Tetragonal Rb3K3Ag2O2 from first principles

Rb3K3Ag2O2 was modelled from Rb3K3Au2O2 (P-4m2; itself made from K3AuO by substitution) by replacing Au by Ag, then rearranging the K and Rb atoms into a pattern of space group P4mm.

How was it computed?
We optimised the atoms and lattice with plane-wave PBE in VASP, keeping the symmetry. We then ran the hybrid PBE0 (VASP) and r2SCAN (VASP) on the result. For comparison we relaxed it with the machine-learned potential MACE-MPA-0.

Computing times, on virtual CPUs of a shared server
Method | k-points | One run
PBE (VASP) | 5×5×3 | 3.7 min on 1 CPU
r2SCAN (VASP) | 5×5×3 | 5.6 min on 2 CPUs
PBE0 (VASP) | 3×3×2 | 6.2 min on 8 CPUs
MACE-MPA-0 | n/a | under 1 s on 1 CPU
One run is the wall time to compute the 10-atom cell from scratch, at fixed geometry with those k-points, plus any analysis of its bands, orbitals and charges, which differs between methods.

Where are the atoms?
Tetragonal, P4mm (No. 99), with a = 5.543 Å, c = 11.054 Å
O 1b (1/2, 1/2, 0.2642), 1b (1/2, 1/2, 0.7486)
K 2c (0, 1/2, 0.2640), 1b (1/2, 1/2, 0.5053)
Rb 2c (0, 1/2, 0.7525), 1b (1/2, 1/2, 0.0103)
Ag 1a (0, 0, 0.0178), 1a (0, 0, 0.4982)

What is known of its stability?
At 0 K, local-orbital PBE+D4 in the program CP2K finds no imaginary vibration at the zone centre.

What does the calculation predict?
Property | Method and value
Band gap (eV) | PBE gives 0.15, PBE0 gives 1.71, r2SCAN gives 0.32
Formation energy (eV/atom) | PBE gives −0.567, MACE-MPA-0 gives −0.604
Volume per atom (Å³) | PBE gives 33.97, MACE-MPA-0 gives 32.86
Bulk modulus (GPa) | MACE-MPA-0 gives 13
Harmonic-mean hole mass (m_e) | r2SCAN gives 1.28
Highest TO phonon at Γ (cm⁻¹) | MACE-MPA-0 gives 240

The PBE gap is so narrow that the bands may be crossed or inverted.